Relaxed structures: RhAsS

In RhAsS, every As atom was replaced by P or Sb. Each began in the structure of RhAsS, and the atoms and the lattice relaxed within its symmetry.

RhAsS (Pmn21), relaxed in BEEF-vdW (VASP):
{"group": "Pmn2_1", "cell": {"a": 3.711, "b": 4.79, "c": 5.89}, "sites": [["As", "2a", 0, 0.0473, 0.3786], ["Rh", "2a", 0, 0.254, 0.9982], ["S", "2a", 0, 0.4386, 0.6171]]}

RhAsS (Pmn21), relaxed in revTPSS (VASP):
{"group": "Pmn2_1", "cell": {"a": 3.651, "b": 4.727, "c": 5.806}, "sites": [["As", "2a", 0, 0.0456, 0.3771], ["Rh", "2a", 0, 0.2545, 0.9984], ["S", "2a", 0, 0.4403, 0.6183]]}

RhPS (Pmn21), relaxed in PBEsol (VASP):
{"group": "Pmn2_1", "cell": {"a": 3.554, "b": 4.559, "c": 5.621}, "sites": [["P", "2a", 0, 0.0525, 0.3819], ["Rh", "2a", 0, 0.241, 0.9999], ["S", "2a", 0, 0.4349, 0.6121]]}

RhPS (Pmn21), relaxed in revTPSS (VASP):
{"group": "Pmn2_1", "cell": {"a": 3.548, "b": 4.617, "c": 5.655}, "sites": [["P", "2a", 0, 0.0539, 0.3822], ["Rh", "2a", 0, 0.2383, 0.0001], ["S", "2a", 0, 0.4316, 0.6116]]}

RhSbS (Pmn21), relaxed in PBEsol (VASP):
{"group": "Pmn2_1", "cell": {"a": 3.796, "b": 4.916, "c": 6.02}, "sites": [["Rh", "2a", 0, 0.2747, 0.9953], ["S", "2a", 0, 0.4507, 0.6256], ["Sb", "2a", 0, 0.0402, 0.373]]}

RhSbS (Pmn21), relaxed in BEEF-vdW (VASP):
{"group": "Pmn2_1", "cell": {"a": 3.864, "b": 5.028, "c": 6.148}, "sites": [["Rh", "2a", 0, 0.2693, 0.9957], ["S", "2a", 0, 0.4457, 0.624], ["Sb", "2a", 0, 0.0423, 0.3743]]}

RhSbS (Pmn21), relaxed in revTPSS (VASP):
{"group": "Pmn2_1", "cell": {"a": 3.795, "b": 4.957, "c": 6.054}, "sites": [["Rh", "2a", 0, 0.2709, 0.9961], ["S", "2a", 0, 0.4477, 0.6252], ["Sb", "2a", 0, 0.0405, 0.3726]]}

RhSbS (Pmn21), held on the lattice of RhAsS, relaxed in r2SCAN (VASP):
{"group": "Pmn2_1", "cell": {"a": 3.662, "b": 4.741, "c": 5.815}, "sites": [["Rh", "2a", 0, 0.2775, 0.9954], ["S", "2a", 0, 0.4488, 0.6255], ["Sb", "2a", 0, 0.0426, 0.3731]]}

RhSbS (Pmn21), held on the lattice of RhAsS, relaxed in PBEsol (VASP):
{"group": "Pmn2_1", "cell": {"a": 3.653, "b": 4.681, "c": 5.773}, "sites": [["Rh", "2a", 0, 0.2828, 0.9952], ["S", "2a", 0, 0.452, 0.6266], ["Sb", "2a", 0, 0.0405, 0.3721]]}

RhSbS (Pmn21), held on the lattice of RhAsS, relaxed in revTPSS (VASP):
{"group": "Pmn2_1", "cell": {"a": 3.652, "b": 4.727, "c": 5.806}, "sites": [["Rh", "2a", 0, 0.2796, 0.9957], ["S", "2a", 0, 0.4494, 0.6264], ["Sb", "2a", 0, 0.0409, 0.3717]]}
